Relaxed structures: Ga2In2B2AsSb5

Hydrostatic pressure was applied to Ga2In2B2AsSb5. The atoms and the lattice relaxed at each pressure.

Ga2In2B2AsSb5 (Pmm2), at 1.5 GPa, relaxed in r2SCAN (VASP):
{"group": "Pmm2", "cell": {"a": 4.094, "b": 12.33, "c": 5.975}, "sites": [["As", "1b", 0, 0.5, 0.7983], ["B", "2h", 0.5, 0.1611, 0.4916], ["Ga", "2g", 0, 0.3286, 0.9945], ["In", "1a", 0, 0, 0.9914], ["In", "1d", 0.5, 0.5, 0.5264], ["Sb", "1c", 0.5, 0, 0.2975], ["Sb", "2g", 0, 0.1733, 0.6968], ["Sb", "2h", 0.5, 0.3098, 0.2603]]}

Ga2In2B2AsSb5 (Pmm2), at 1.5 GPa, relaxed in PBEsol (VASP):
{"group": "Pmm2", "cell": {"a": 4.07, "b": 12.27, "c": 5.956}, "sites": [["As", "1b", 0, 0.5, 0.7989], ["B", "2h", 0.5, 0.1607, 0.4923], ["Ga", "2g", 0, 0.3277, 0.9945], ["In", "1a", 0, 0, 0.9908], ["In", "1d", 0.5, 0.5, 0.5258], ["Sb", "1c", 0.5, 0, 0.2985], ["Sb", "2g", 0, 0.1731, 0.6948], ["Sb", "2h", 0.5, 0.3091, 0.2614]]}

Ga2In2B2AsSb5 (Pmm2), at 3 GPa, relaxed in r2SCAN (VASP):
{"group": "Pmm2", "cell": {"a": 4.066, "b": 12.254, "c": 5.942}, "sites": [["As", "1b", 0, 0.5, 0.7985], ["B", "2h", 0.5, 0.1611, 0.4921], ["Ga", "2g", 0, 0.3285, 0.9943], ["In", "1a", 0, 0, 0.9913], ["In", "1d", 0.5, 0.5, 0.5258], ["Sb", "1c", 0.5, 0, 0.2978], ["Sb", "2g", 0, 0.1734, 0.6966], ["Sb", "2h", 0.5, 0.3098, 0.2602]]}

Ga2In2B2AsSb5 (Pmm2), at 3 GPa, relaxed in PBEsol (VASP):
{"group": "Pmm2", "cell": {"a": 4.038, "b": 12.187, "c": 5.92}, "sites": [["As", "1b", 0, 0.5, 0.799], ["B", "2h", 0.5, 0.1607, 0.493], ["Ga", "2g", 0, 0.3277, 0.9942], ["In", "1a", 0, 0, 0.9905], ["In", "1d", 0.5, 0.5, 0.5249], ["Sb", "1c", 0.5, 0, 0.2989], ["Sb", "2g", 0, 0.1732, 0.6947], ["Sb", "2h", 0.5, 0.309, 0.2615]]}

Ga2In2B2AsSb5 (Pmm2), at 4.5 GPa, relaxed in r2SCAN (VASP):
{"group": "Pmm2", "cell": {"a": 4.037, "b": 12.179, "c": 5.909}, "sites": [["As", "1b", 0, 0.5, 0.7986], ["B", "2h", 0.5, 0.1611, 0.4927], ["Ga", "2g", 0, 0.3284, 0.9941], ["In", "1a", 0, 0, 0.991], ["In", "1d", 0.5, 0.5, 0.5249], ["Sb", "1c", 0.5, 0, 0.2982], ["Sb", "2g", 0, 0.1735, 0.6965], ["Sb", "2h", 0.5, 0.3097, 0.2603]]}

Ga2In2B2AsSb5 (Pmm2), at 4.5 GPa, relaxed in PBEsol (VASP):
{"group": "Pmm2", "cell": {"a": 4.008, "b": 12.111, "c": 5.888}, "sites": [["As", "1b", 0, 0.5, 0.7991], ["B", "2h", 0.5, 0.1607, 0.4935], ["Ga", "2g", 0, 0.3277, 0.994], ["In", "1a", 0, 0, 0.9901], ["In", "1d", 0.5, 0.5, 0.524], ["Sb", "1c", 0.5, 0, 0.2993], ["Sb", "2g", 0, 0.1734, 0.6947], ["Sb", "2h", 0.5, 0.309, 0.2615]]}
